Relaxed structures: Fe6GaSn

Hydrostatic pressure was applied to Fe6GaSn. The atoms and the lattice relaxed at each pressure.

Fe6GaSn (P4/mmm), at 5 GPa, spin-polarized, relaxed in PBEsol (VASP):
{"group": "P4/mmm", "cell": {"a": 3.67, "c": 7.172}, "sites": [["Fe", "1c", 0.5, 0.5, 0], ["Fe", "1d", 0.5, 0.5, 0.5], ["Fe", "4i", 0, 0.5, 0.2379], ["Ga", "1a", 0, 0, 0], ["Sn", "1b", 0, 0, 0.5]]}

Fe6GaSn (P4/mmm), at 10 GPa, spin-polarized, relaxed in PBEsol (VASP):
{"group": "P4/mmm", "cell": {"a": 3.645, "c": 7.114}, "sites": [["Fe", "1c", 0.5, 0.5, 0], ["Fe", "1d", 0.5, 0.5, 0.5], ["Fe", "4i", 0, 0.5, 0.2379], ["Ga", "1a", 0, 0, 0], ["Sn", "1b", 0, 0, 0.5]]}

Fe6GaSn (P4/mmm), at 15 GPa, spin-polarized, relaxed in PBEsol (VASP):
{"group": "P4/mmm", "cell": {"a": 3.62, "c": 7.068}, "sites": [["Fe", "1c", 0.5, 0.5, 0], ["Fe", "1d", 0.5, 0.5, 0.5], ["Fe", "4i", 0, 0.5, 0.238], ["Ga", "1a", 0, 0, 0], ["Sn", "1b", 0, 0, 0.5]]}
